Relaxed structures: Ag3PS4

In Ag3PS4, one P atom in 4 was replaced by Mg, Cr or Bi. All runs used one cell of 32 atoms, in which the atoms and the lattice relaxed.

Mg substituting for P in Ag3PS4 (Pmn21), 1 in 4, relaxed in r2SCAN:
32
Lattice="0 6.7904 6.6697 0 -6.7841 6.6635 7.7057 0.0031 6.6666" pbc="T T T"
S 0 -0.829 2.413
Mg 0 1.365 3.409
Ag 1.662 -2.033 3.706
S 0 -5.684 5.639
S 0 1.681 5.783
S 3.868 0.68 6.035
S 2.048 -2.116 6.176
Ag 0 5.429 6.657
P 3.845 -1.255 6.761
Ag 1.901 -4.609 6.929
Ag 0 -0.549 6.861
Ag 2.007 1.963 7.172
S 3.992 -1.295 8.817
S 3.714 5.492 8.82
S 2.076 -4.436 9.357
S 5.629 2.352 9.36
S 0 -0.687 9.455
S 1.693 2.227 9.643
Ag 3.874 -5.932 10.157
Ag 1.987 -2.107 10.17
Ag 3.832 0.856 10.16
Ag 5.718 4.68 10.173
P 0 1.222 10.255
Ag 6.044 -2.03 10.372
S 2.298 -2.365 12.689
S 3.837 0.683 12.702
S 5.408 4.422 12.692
S 5.658 -2.113 12.842
P 3.861 -1.252 13.428
Ag 5.804 -4.606 13.596
Ag 5.699 1.966 13.839
S 6.013 2.23 16.31

Mg substituting for P in Ag3PS4 (Pmn21), 1 in 4, relaxed in PBEsol:
32
Lattice="0 6.7109 6.5986 0 -6.6742 6.5615 7.5988 0.0183 6.58" pbc="T T T"
S 0 -0.883 2.413
Mg 0 1.319 3.373
Ag 1.701 -2.068 3.623
S 0 -5.564 5.59
S 0 1.635 5.742
S 3.82 0.745 5.939
S 1.997 -2.061 6.066
Ag 0 5.445 6.604
P 3.8 -1.201 6.67
Ag 1.896 -4.491 6.803
Ag 0 -0.561 6.817
Ag 1.996 1.984 7.063
S 3.935 -1.251 8.738
S 3.664 5.442 8.757
S 2.055 -4.346 9.206
S 5.543 2.347 9.225
S 0 -0.72 9.338
S 1.708 2.2 9.493
Ag 3.809 -5.833 10.017
Ag 3.79 0.86 10.036
Ag 1.977 -2.061 10.059
P 0 1.208 10.118
Ag 5.621 4.631 10.078
Ag 5.898 -2.05 10.203
S 2.211 -2.297 12.53
S 3.778 0.763 12.519
S 5.387 4.396 12.549
S 5.602 -2.043 12.646
P 3.799 -1.183 13.25
Ag 5.702 -4.472 13.383
Ag 5.603 2.002 13.643
S 5.89 2.218 16.073

Cr substituting for P in Ag3PS4 (Pmn21), 1 in 4, spin-polarized, relaxed in r2SCAN:
32
Lattice="0 6.8736 6.593 0 -6.8541 6.5727 7.6497 0.0097 6.5828" pbc="T T T"
S 0 -0.637 2.606
Cr 0 1.346 3.415
Ag 1.722 -2.154 3.572
S 0 -5.605 5.56
S 0 1.379 5.55
S 3.828 0.623 5.916
S 2.091 -2.211 6.083
P 3.831 -1.281 6.714
Ag 0 5.777 6.698
Ag 2.084 -4.653 6.817
Ag 0 -0.792 6.812
Ag 2.01 2.052 6.949
S 3.903 -1.263 8.764
S 3.747 5.601 8.775
S 1.78 -4.509 9.293
S 0 -0.651 9.35
S 5.87 2.355 9.304
S 1.682 2.267 9.427
Ag 3.787 -5.864 9.939
Ag 3.862 1 9.949
Ag 1.931 -2.133 10.134
P 0 1.263 10.107
Ag 5.719 4.731 10.144
Ag 5.928 -2.145 10.154
S 3.821 0.633 12.498
S 2.17 -2.326 12.627
S 5.48 4.538 12.637
S 5.559 -2.201 12.666
P 3.819 -1.271 13.297
Ag 5.566 -4.644 13.4
Ag 5.639 2.062 13.531
S 5.968 2.277 16.01

Cr substituting for P in Ag3PS4 (Pmn21), 1 in 4, spin-polarized, relaxed in PBEsol:
32
Lattice="0 6.7593 6.5112 0 -6.7357 6.4865 7.5411 0.0118 6.4989" pbc="T T T"
S 0 -0.646 2.562
Cr 0 1.325 3.35
Ag 1.674 -2.154 3.532
S 0 -5.518 5.525
S 0 1.323 5.469
S 3.76 0.687 5.846
S 2.027 -2.16 5.993
P 3.78 -1.232 6.628
Ag 0 5.676 6.625
Ag 2.034 -4.547 6.72
Ag 0 -0.781 6.759
Ag 1.933 2.064 6.848
S 3.884 -1.241 8.687
S 3.657 5.506 8.699
S 1.78 -4.437 9.161
S 0 -0.711 9.235
S 5.761 2.311 9.174
S 1.689 2.219 9.29
Ag 3.741 -5.786 9.844
Ag 3.8 0.961 9.856
Ag 1.948 -2.103 9.989
Ag 5.867 -2.142 10.031
P 0 1.216 9.981
Ag 5.593 4.644 10.002
S 3.781 0.699 12.344
S 2.107 -2.277 12.439
S 5.514 -2.148 12.492
S 5.434 4.47 12.451
P 3.762 -1.22 13.127
Ag 5.507 -4.536 13.219
Ag 5.608 2.076 13.347
S 5.852 2.231 15.789

Cr substituting for P in Ag3PS4 (Pmn21), 1 in 4, spin-polarized, relaxed in r2SCAN+rVV10:
32
Lattice="0 6.8669 6.5578 0 -6.8271 6.5164 7.5554 0.0199 6.5371" pbc="T T T"
S 0 -0.576 2.537
Cr 0 1.383 3.392
Ag 1.634 -2.109 3.578
S 0 -5.588 5.538
S 0 1.422 5.525
S 3.781 0.588 5.825
S 2.037 -2.227 6.062
Ag 0 5.738 6.615
P 3.784 -1.296 6.665
Ag 0 -0.756 6.743
Ag 2.11 -4.666 6.769
Ag 5.446 2.181 6.79
Ag 2.036 2.007 6.936
S 3.881 -1.256 8.712
S 3.674 5.591 8.732
S 1.767 -4.433 9.221
S 5.788 2.414 9.242
S 0 -0.604 9.269
S 1.67 2.318 9.383
Ag 3.742 -5.831 9.801
Ag 3.814 1.016 9.822
Ag 1.899 -2.071 10.077
Ag 5.921 -2.09 10.115
P 0 1.295 10.055
Ag 5.656 4.776 10.098
S 3.775 0.608 12.363
S 2.14 -2.355 12.541
S 5.518 -2.207 12.6
S 5.415 4.492 12.562
P 3.772 -1.276 13.202
Ag 5.52 2.026 13.473
S 5.885 2.338 15.92

Bi substituting for P in Ag3PS4 (Pmn21), 1 in 4, relaxed in r2SCAN:
32
Lattice="0 6.9395 6.6474 0 -6.9185 6.6254 7.7859 0.0105 6.6364" pbc="T T T"
S 0 -1.004 2.48
Bi 0 1.28 3.486
Ag 1.819 -2.215 3.677
S 0 -5.644 5.596
S 3.865 0.626 5.949
S 0 1.424 5.962
S 2.153 -2.242 6.149
Ag 0 5.82 6.583
Ag 2.119 -4.744 6.821
P 3.889 -1.271 6.76
Ag 0 -0.932 6.855
Ag 2.161 2.182 7.058
S 3.997 -1.258 8.807
S 3.789 5.671 8.818
S 2.028 -4.43 9.311
S 5.757 2.499 9.322
S 0 -0.648 9.442
S 1.695 2.272 9.531
Ag 3.943 -5.951 10.013
Ag 3.843 0.978 10.024
Ag 1.997 -2.03 10.2
P 0 1.275 10.183
Ag 5.789 4.899 10.211
Ag 5.966 -2.204 10.313
S 3.921 0.637 12.586
S 2.256 -2.319 12.7
S 5.53 4.61 12.711
S 5.633 -2.232 12.785
P 3.897 -1.261 13.396
Ag 5.667 -4.733 13.457
Ag 5.625 2.193 13.694
S 6.091 2.283 16.167

Bi substituting for P in Ag3PS4 (Pmn21), 1 in 4, relaxed in PBEsol:
32
Lattice="0 6.8306 6.5461 0 -6.8209 6.5359 7.6817 0.0049 6.541" pbc="T T T"
S 0 -1.059 2.403
Bi 0 1.229 3.431
S 0 -5.579 5.557
S 3.819 0.675 5.87
S 0 1.413 5.918
S 2.091 -2.207 6.037
Ag 0 5.717 6.463
Ag 2.056 -4.644 6.721
P 3.834 -1.236 6.667
Ag 0 -0.916 6.739
Ag 2.12 2.167 6.959
S 3.938 -1.255 8.726
S 3.744 5.571 8.731
S 2.034 -4.366 9.169
S 5.648 2.46 9.174
S 0 -0.701 9.279
S 1.712 2.223 9.392
Ag 3.87 -5.888 9.902
Ag 3.811 0.938 9.907
P 0 1.229 10.029
Ag 5.883 -2.192 10.144
Ag 1.961 -2.026 10.06
Ag 1.799 4.634 10.149
Ag 5.721 4.8 10.065
S 3.863 0.68 12.411
S 2.2 -2.302 12.513
S 5.481 4.524 12.518
S 5.591 -2.202 12.578
P 3.847 -1.231 13.208
Ag 5.626 -4.639 13.262
Ag 5.562 2.172 13.5
S 5.969 2.228 15.933

Bi substituting for P in Ag3PS4 (Pmn21), 1 in 4, relaxed in r2SCAN+rVV10:
32
Lattice="0 6.9753 6.5199 0 -6.9514 6.4955 7.6571 0.0119 6.5077" pbc="T T T"
S 0 -0.849 2.202
Bi 0 1.339 3.429
Ag 1.664 -2.061 3.561
S 0 -5.786 5.566
S 3.852 0.539 5.787
S 0 1.569 5.914
S 2.063 -2.278 6.011
Ag 0 5.597 6.175
Ag 0 -0.863 6.501
Ag 2.098 -4.765 6.698
P 3.799 -1.327 6.654
Ag 2.251 2.018 7.044
S 3.84 -1.316 8.701
S 3.817 5.648 8.713
S 0 -0.503 9.131
S 2.006 -4.355 9.167
S 5.651 2.608 9.179
S 5.972 -4.571 9.444
S 1.685 2.392 9.456
Ag 3.857 -5.971 9.682
Ag 3.8 0.992 9.695
P 0 1.353 10.037
Ag 1.719 -1.987 10.128
Ag 5.993 -2.05 10.068
Ag 5.938 4.977 10.14
S 3.805 0.551 12.295
S 2.274 -2.488 12.526
S 5.594 -2.266 12.519
S 5.383 4.476 12.538
Ag 5.559 -4.753 13.206
P 3.858 -1.315 13.162
Ag 5.406 2.03 13.552
